Relaxed structures: Ag5Sn

Biaxial strain was applied to Ag5Sn in the (10-10) plane. Positive strain is tensile. The atoms and the rest of the lattice relaxed, so that the only stress is the imposed one.

Ag5Sn (R32), relaxed in r2SCAN+D3(BJ)-ATM (our DFT code):
{"group": "R32", "cell": {"a": 5.092, "c": 14.399}, "sites": [["Ag", "6c", 0, 0, 0.1666], ["Ag", "9d", 0, 0.6688, 0], ["Sn", "3b", 0, 0, 0.5]]}

Ag5Sn (R32), relaxed in HSE12s (our DFT code):
{"group": "R32", "cell": {"a": 5.174, "c": 14.539}, "sites": [["Ag", "6c", 0, 0, 0.1652], ["Ag", "9d", 0, 0.6676, 0], ["Sn", "3b", 0, 0, 0.5]]}

Ag5Sn (R32), relaxed in vdW-DF-cx (SIESTA):
{"group": "R32", "cell": {"a": 5.11, "c": 14.436}, "sites": [["Ag", "6c", 0, 0, 0.1679], ["Ag", "9d", 0, 0.6713, 0], ["Sn", "3b", 0, 0, 0.5]]}

Ag5Sn (R32), +1.2% biaxial strain in the (10-10) plane, relaxed in r2SCAN (our DFT code):
{"group": "C2", "cell": {"a": 8.749, "b": 5.179, "c": 5.688, "beta": 120.9}, "sites": [["Ag", "2a", 0, 0.3275, 0], ["Ag", "4c", 0.1658, 0.8315, 0.9998], ["Ag", "4c", 0.1665, 0.0028, 0.4999], ["Sn", "2b", 0, 0.5039, 0.5]]}

Ag5Sn (R32), +1.2% biaxial strain in the (10-10) plane, relaxed in PBEsol (our DFT code):
{"group": "C2", "cell": {"a": 8.645, "b": 5.117, "c": 5.621, "beta": 120.91}, "sites": [["Ag", "2a", 0, 0.3267, 0], ["Ag", "4c", 0.1653, 0.8321, 0.9998], ["Ag", "4c", 0.1676, 0.0027, 0.503], ["Sn", "2b", 0, 0.5036, 0.5]]}

Ag5Sn (R32), +1.2% biaxial strain in the (10-10) plane, relaxed in r2SCAN+D3(BJ)-ATM (our DFT code):
{"group": "C2", "cell": {"a": 8.706, "b": 5.153, "c": 5.661, "beta": 120.9}, "sites": [["Ag", "2a", 0, 0.3275, 0], ["Ag", "4c", 0.1658, 0.8314, 0.9998], ["Ag", "4c", 0.1666, 0.0029, 0.5001], ["Sn", "2b", 0, 0.504, 0.5]]}

Ag5Sn (R32), +1.2% biaxial strain in the (10-10) plane, relaxed in HSE12s (our DFT code):
{"group": "C2", "cell": {"a": 8.795, "b": 5.236, "c": 5.722, "beta": 121.01}, "sites": [["Ag", "2a", 0, 0.3263, 0], ["Ag", "4c", 0.165, 0.0048, 0.4961], ["Ag", "4c", 0.1664, 0.8284, 0], ["Sn", "2b", 0, 0.5072, 0.5]]}

Ag5Sn (R32), +1.2% biaxial strain in the (10-10) plane, relaxed in vdW-DF-cx (SIESTA):
{"group": "C2", "cell": {"a": 8.739, "b": 5.172, "c": 5.676, "beta": 120.91}, "sites": [["Ag", "2a", 0, 0.3244, 0], ["Ag", "4c", 0.1647, 0.8324, 0.9999], ["Ag", "4c", 0.1678, 0.0033, 0.5041], ["Sn", "2b", 0, 0.5041, 0.5]]}

Ag5Sn (R32), +2.4% biaxial strain in the (10-10) plane, relaxed in r2SCAN (our DFT code):
{"group": "C2", "cell": {"a": 8.653, "b": 5.24, "c": 5.722, "beta": 120.33}, "sites": [["Ag", "2a", 0, 0.324, 0], ["Ag", "4c", 0.1658, 0.8291, 0.9996], ["Ag", "4c", 0.1665, 0.0052, 0.5001], ["Sn", "2b", 0, 0.5074, 0.5]]}

Ag5Sn (R32), +2.4% biaxial strain in the (10-10) plane, relaxed in PBEsol (our DFT code):
{"group": "C2", "cell": {"a": 8.551, "b": 5.177, "c": 5.655, "beta": 120.36}, "sites": [["Ag", "2a", 0, 0.3234, 0], ["Ag", "4c", 0.1654, 0.8295, 0.9995], ["Ag", "4c", 0.1677, 0.0053, 0.5032], ["Sn", "2b", 0, 0.507, 0.5]]}

Ag5Sn (R32), +2.4% biaxial strain in the (10-10) plane, relaxed in r2SCAN+D3(BJ)-ATM (our DFT code):
{"group": "C2", "cell": {"a": 8.611, "b": 5.215, "c": 5.695, "beta": 120.33}, "sites": [["Ag", "2a", 0, 0.324, 0], ["Ag", "4c", 0.1658, 0.8288, 0.9996], ["Ag", "4c", 0.1665, 0.0055, 0.5003], ["Sn", "2b", 0, 0.5075, 0.5]]}

Ag5Sn (R32), +2.4% biaxial strain in the (10-10) plane, relaxed in HSE12s (our DFT code):
{"group": "C2", "cell": {"a": 8.698, "b": 5.298, "c": 5.765, "beta": 120.6}, "sites": [["Ag", "2a", 0, 0.3231, 0], ["Ag", "4c", 0.1651, 0.0071, 0.497], ["Ag", "4c", 0.1666, 0.8257, 0.0003], ["Sn", "2b", 0, 0.5113, 0.5]]}

Ag5Sn (R32), +2.4% biaxial strain in the (10-10) plane, relaxed in vdW-DF-cx (SIESTA):
{"group": "C2", "cell": {"a": 8.648, "b": 5.233, "c": 5.711, "beta": 120.37}, "sites": [["Ag", "2a", 0, 0.3208, 0], ["Ag", "4c", 0.1649, 0.8294, 0.9997], ["Ag", "4c", 0.1676, 0.0064, 0.5042], ["Sn", "2b", 0, 0.5077, 0.5]]}

Ag5Sn (R32), +3.6% biaxial strain in the (10-10) plane, relaxed in r2SCAN (our DFT code):
{"group": "C2", "cell": {"a": 8.568, "b": 5.302, "c": 5.763, "beta": 119.88}, "sites": [["Ag", "2a", 0, 0.3207, 0], ["Ag", "4c", 0.1659, 0.827, 0.9993], ["Ag", "4c", 0.1664, 0.0074, 0.5002], ["Sn", "2b", 0, 0.5106, 0.5]]}

Ag5Sn (R32), +3.6% biaxial strain in the (10-10) plane, relaxed in PBEsol (our DFT code):
{"group": "C2", "cell": {"a": 8.472, "b": 5.238, "c": 5.694, "beta": 119.88}, "sites": [["Ag", "2a", 0, 0.3203, 0], ["Ag", "4c", 0.1655, 0.8272, 0.9993], ["Ag", "4c", 0.1678, 0.0076, 0.5037], ["Sn", "2b", 0, 0.51, 0.5]]}

Ag5Sn (R32), +3.6% biaxial strain in the (10-10) plane, relaxed in r2SCAN+D3(BJ)-ATM (our DFT code):
{"group": "C2", "cell": {"a": 8.527, "b": 5.276, "c": 5.734, "beta": 119.86}, "sites": [["Ag", "2a", 0, 0.3208, 0], ["Ag", "4c", 0.1659, 0.8266, 0.9994], ["Ag", "4c", 0.1665, 0.0077, 0.5005], ["Sn", "2b", 0, 0.5106, 0.5]]}

Ag5Sn (R32), +3.6% biaxial strain in the (10-10) plane, relaxed in HSE06 (our DFT code):
{"group": "C2", "cell": {"a": 8.601, "b": 5.338, "c": 5.799, "beta": 119.92}, "sites": [["Ag", "2a", 0, 0.3201, 0], ["Ag", "4c", 0.1662, 0.009, 0.4997], ["Ag", "4c", 0.1663, 0.8242, 0.9995], ["Sn", "2b", 0, 0.5135, 0.5]]}

Ag5Sn (R32), +3.6% biaxial strain in the (10-10) plane, relaxed in HSE12s (our DFT code):
{"group": "C2", "cell": {"a": 8.629, "b": 5.36, "c": 5.805, "beta": 120.12}, "sites": [["Ag", "2a", 0, 0.3208, 0], ["Ag", "4c", 0.1653, 0.0087, 0.4974], ["Ag", "4c", 0.1667, 0.8239, 0.0002], ["Sn", "2b", 0, 0.514, 0.5]]}

Ag5Sn (R32), +3.6% biaxial strain in the (10-10) plane, relaxed in vdW-DF-cx (SIESTA):
{"group": "C2", "cell": {"a": 8.569, "b": 5.295, "c": 5.748, "beta": 119.86}, "sites": [["Ag", "2a", 0, 0.3178, 0], ["Ag", "4c", 0.165, 0.8272, 0.9993], ["Ag", "4c", 0.1677, 0.0086, 0.5047], ["Sn", "2b", 0, 0.5105, 0.5]]}

Ag5Sn (R32), +3.6% biaxial strain in the (10-10) plane, other dimensions held, relaxed in r2SCAN (our DFT code):
{"group": "C2", "cell": {"a": 8.864, "b": 5.302, "c": 5.805, "beta": 120.6}, "sites": [["Ag", "2a", 0, 0.3258, 0], ["Ag", "4c", 0.1657, 0.8312, 0.9995], ["Ag", "4c", 0.1663, 0.0032, 0.4994], ["Sn", "2b", 0, 0.5053, 0.5]]}

Ag5Sn (R32), +3.6% biaxial strain in the (10-10) plane, other dimensions held, relaxed in PBEsol (our DFT code):
{"group": "C2", "cell": {"a": 8.757, "b": 5.238, "c": 5.735, "beta": 120.6}, "sites": [["Ag", "2a", 0, 0.325, 0], ["Ag", "4c", 0.1652, 0.8317, 0.9996], ["Ag", "4c", 0.1677, 0.0033, 0.5033], ["Sn", "2b", 0, 0.505, 0.5]]}

Ag5Sn (R32), +3.6% biaxial strain in the (10-10) plane, other dimensions held, relaxed in r2SCAN+D3(BJ)-ATM (our DFT code):
{"group": "C2", "cell": {"a": 8.82, "b": 5.276, "c": 5.777, "beta": 120.59}, "sites": [["Ag", "2a", 0, 0.3258, 0], ["Ag", "4c", 0.1657, 0.831, 0.9996], ["Ag", "4c", 0.1664, 0.0034, 0.4997], ["Sn", "2b", 0, 0.5054, 0.5]]}

Ag5Sn (R32), +3.6% biaxial strain in the (10-10) plane, other dimensions held, relaxed in HSE12s (our DFT code):
{"group": "C2", "cell": {"a": 8.962, "b": 5.36, "c": 5.842, "beta": 120.75}, "sites": [["Ag", "2a", 0, 0.3258, 0], ["Ag", "4c", 0.1647, 0.0044, 0.4953], ["Ag", "4c", 0.1663, 0.8289, 0.9997], ["Sn", "2b", 0, 0.5077, 0.5]]}

Ag5Sn (R32), +3.6% biaxial strain in the (10-10) plane, other dimensions held, relaxed in vdW-DF-cx (SIESTA):
{"group": "C2", "cell": {"a": 8.852, "b": 5.295, "c": 5.793, "beta": 120.62}, "sites": [["Ag", "2a", 0, 0.3224, 0], ["Ag", "4c", 0.1647, 0.8316, 0.9999], ["Ag", "4c", 0.1677, 0.0043, 0.5043], ["Sn", "2b", 0, 0.5057, 0.5]]}
